Crystal record: Nb2W2SSe7 (P3m1)

The starting structure is that of WSe2 (P6_3/mmc), with 1/2 of the W replaced by Nb and 1/8 of the Se replaced by S in one ordered arrangement.

How was it computed?
The DFT code relaxed the cell in PBE+D3(BJ), with the DFT code's soft PAW datasets, plane waves to 420 eV, Gaussian smearing of 0.1 eV. A copy was also relaxed with r2SCAN+D3(BJ).

Computing times, on virtual CPUs of a shared Intel Xeon (Granite Rapids) server
Method | k-points | One run
PBE+D3(BJ) | 12×12×1 | 2.1 min on 1 CPU
r2SCAN+D3(BJ) | 12×12×1 | 1.9 min on 1 CPU
One run is the wall time to compute the 12-atom cell from scratch, at fixed geometry with those k-points, plus any analysis of its bands, orbitals and charges, which differs between methods.

The density of states is a broadened average over interpolated bands, and can be 20% or more from the value at the Fermi level itself. The formation energy's elemental references include the S8 molecule.

What does the calculation predict?
Property | Method and value
Formation energy (eV/atom) | PBE+D3(BJ) gives −0.734, r2SCAN+D3(BJ) gives −0.820
Volume per atom (Å³) | PBE+D3(BJ) gives 20.17, r2SCAN+D3(BJ) gives 20.92
Bulk modulus (GPa) | PBE+D3(BJ) gives 55
Density of states within 0.4 eV of E_F (states/eV per atom) | PBE+D3(BJ) gives 0.39, r2SCAN+D3(BJ) gives 0.36
Shear modulus (GPa) | PBE+D3(BJ) gives 33

It has no band gap in PBE+D3(BJ), and the states at the Fermi level are mainly Nb d and Se p. The tight-binding model GFN1-xTB disagrees on the density of states within 0.4 eV of E_F, giving 0.57 states/eV per atom.

Where are the atoms?
The crystal is trigonal (P3m1). Its primitive cell in fractional coordinates:
a, b, c = 3.329, 3.329, 25.207 Å; α, β, γ = 90°, 90°, 120°
S 0 0 0.561
Se 0.6667 0.3333 0.444
Se 0 0 0.1944
Se 0.6667 0.3333 0.3119
Se 0 0 0.0582
Se 0.6667 0.3333 0.941
Se 0 0 0.6871
Se 0.6667 0.3333 0.8048
Nb 0.6667 0.3333 0.1263
Nb 0 0 0.873
W 0 0 0.378
W 0.6667 0.3333 0.6204